Crystal record: Zn2PS4 (I-42m)

This crystal was modelled from Cu2PS4 (I-42m) by replacing Cu by Zn.

Method
Our DFT code relaxed the cell in r2SCAN, with our DFT code's soft PAW datasets, plane waves to 500 eV, Gaussian smearing of 0.1 eV. A copy was also relaxed with PBEsol (our DFT code), the machine-learned potential PET-OMat-S and r2SCAN+D3(BJ)-ATM (our DFT code).

Computing times, on virtual CPUs of a shared AMD EPYC server
Method | k-points | One run
r2SCAN (our DFT code) | 9×9×9 | 82 s on 1 CPU
r2SCAN (GPAW) | 9×9×9 | not given
PBEsol (our DFT code) | 9×9×9 | 51 s on 1 CPU
mBEEF (VASP) | 9×9×9 | not given
r2SCAN+D3(BJ)-ATM (our DFT code) | 9×9×9 | 94 s on 1 CPU
HSE06 (our DFT code) | 7×7×7 | 83 s on 4 CPUs
PET-OMat-S | n/a | under 1 s on 1 CPU
One run is the wall time to compute the 7-atom cell from scratch, at fixed geometry with those k-points, plus any analysis of its bands, orbitals and charges, which differs between methods.

A machine-learned potential finds that this structure, once disturbed, distorts and gains at least 44 meV per atom. The formation energy's elemental references include orthorhombic P and the S8 molecule. The density of states is a broadened average over interpolated bands, and can be 20% or more from the value at the Fermi level itself.

Structure
The crystal is tetragonal (I-42m). Its primitive cell in extended XYZ format, in Å:
7
Lattice="-2.7072 2.7072 4.9003 2.7072 -2.7072 4.9003 2.7072 2.7072 -4.9003" pbc="T T T"
P 0 0 0
S -1.359 1.359 6.006
S 1.359 1.359 3.794
S 1.359 -1.359 6.006
S 1.348 1.348 -1.106
Zn 2.707 0 2.45
Zn 0 2.707 2.45

Stability
At 0 K, PBEsol finds it unstable, with imaginary vibration at the zone centre (down to 182i cm⁻¹).

Properties
Method | Formation energy (eV/atom) | Volume per atom (Å³) | Density of states at E_F (states/eV per atom) | Highest phonon at Γ (cm⁻¹)
r2SCAN | −0.454 | 20.52 | 0.47 | n/a
PBEsol | −0.378 | 19.73 | 0.43 | 358
PET-OMat-S | −0.358 | 21.20 | n/a | 351
r2SCAN+D3(BJ)-ATM | −0.498 | 20.13 | 0.45 | n/a

It has no band gap in r2SCAN, and the states at the Fermi level are mainly S p and P s. It has none in HSE06 either.